Computed properties of GaAl2As2P (Cm)

This crystal was built from GaAl2P3 (Imm2; itself made from AlP by substitution) by replacing 66.7% of the P by As in an ordered pattern.

PBE: plane-wave DFT (our DFT code), gave the structure
HSE06@PBE: hybrid DFT (GPAW), at the PBE geometry
MACE-MPA-0+D3(BJ): machine-learned potential, relaxed for itself

Computing times, on virtual CPUs of a shared Intel Xeon (Granite Rapids) server
Method | k-points | One run
PBE (our DFT code) | 7×7×7 | 2.2 min on 1 CPU
HSE06@PBE (GPAW) | 4×4×4 | not given
MACE-MPA-0+D3(BJ) | n/a | under 1 s on 1 CPU
One run is the wall time to compute the 6-atom cell from scratch, at fixed geometry with those k-points, plus any analysis of its bands, orbitals and charges, which differs between methods.

The formation energy's elemental references include orthorhombic P.

The crystal is monoclinic (Cm). Its primitive cell in extended XYZ format, in Å:
6
Lattice="-2.0008 6.0016 2.8279 2.0008 -6.0006 2.8256 2.0008 6.0006 -2.8256" pbc="T T T"
Al 0 3.946 0.033
Al 2.001 2.004 2.762
As 0 6.01 1.404
As 2.001 3.987 -1.411
P 0 2.004 1.424
Ga 0 0.053 0.032

Ga has 3 As at 2.47 to 2.49 and 1 P at 2.40 Å.

Band gap (eV): PBE gives 1.48, HSE06@PBE gives 2.12
Formation energy (eV/atom): PBE gives −0.481, MACE-MPA-0+D3(BJ) gives −0.437
Volume per atom (Å³): PBE gives 22.63, MACE-MPA-0+D3(BJ) gives 21.89
Bulk modulus (GPa): PBE gives 70, MACE-MPA-0+D3(BJ) gives 89
Harmonic-mean hole mass (m_e): PBE gives 0.22
Shear modulus (GPa): PBE gives 43, MACE-MPA-0+D3(BJ) gives 39

In PBE the gap is indirect; the valence edge is mainly As p; the conduction edge is mainly Al p and Ga p.

At 0 K, PBE finds no imaginary vibration at the zone centre.